Crystal record: Hf2PtSe6 (P-3m1)

This crystal was modelled from Hf2PtS6 (P-3m1; itself made from HfS2 by substitution) by replacing S by Se.

The geometry is from r2SCAN+D3(BJ) (our DFT code, 500 eV cutoff) under symmetry constraints. Values from the hybrid HSE06+D3(BJ) (our DFT code) and rVV10 (our DFT code) follow a separate relaxation.

Computing times, on virtual CPUs of a shared AMD EPYC server
Method | k-points | One run
r2SCAN+D3(BJ) (our DFT code) | 10×10×2 | 52 s on 1 CPU
rVV10 (our DFT code) | 10×10×2 | 40 s on 1 CPU
MS0 (VASP) | 10×10×2 | not given
SCAN (GPAW) | 10×10×2 | not given
HISS (our DFT code) | 6×6×1 | 48 s on 2 CPUs
HSE06+D3(BJ) (our DFT code) | 10×10×2 | 60 s on 8 CPUs
One run is the wall time to compute the 9-atom cell from scratch, at fixed geometry with those k-points, plus any analysis of its bands, orbitals and charges, which differs between methods.

Spin-orbit coupling is left out of the properties listed below, though the crystal holds Pt. HSE06+D3(BJ) (our DFT code): In tests on layered crystals, this functional made a layer's own lattice about 1% too small, and put the layers about 3% too close.

The crystal is trigonal (P-3m1). Its primitive cell in extended XYZ format, in Å:
9
Lattice="1.8664 0 3.2326 1.8664 0 -3.2326 0 17.9059 0" pbc="T T T"
Se 1.866 4.277 1.078
Se 1.866 1.294 -1.078
Se 1.866 10.498 1.078
Se 1.866 7.408 -1.078
Se 1.866 16.612 1.078
Se 1.866 13.629 -1.078
Hf 0 5.843 0
Hf 0 12.063 0
Pt 0 0 0

At 0 K, r2SCAN+D3(BJ) finds no imaginary vibration at the zone centre, though local-orbital optB88-vdW in the program CP2K finds it unstable, with imaginary vibration at the zone centre (down to 28i cm⁻¹).

Property | r2SCAN+D3(BJ) | HSE06+D3(BJ) | rVV10
Band gap (eV) | 0.46 | 0.27 | 0.10
Formation energy (eV/atom) | −1.180 | −1.170 | −0.965
Volume per atom (Å³) | 24.01 | 22.43 | 24.69
Bulk modulus (GPa) | n/a | n/a | 39
Shear modulus (GPa) | n/a | n/a | 24
Highest phonon at Γ (cm⁻¹) | 235 | n/a | 217

In r2SCAN+D3(BJ) the gap is indirect; the valence edge is mainly Se p; the conduction edge is mainly Hf d. The hybrid HISS in our DFT code disagrees on the band gap, giving 0.98 eV.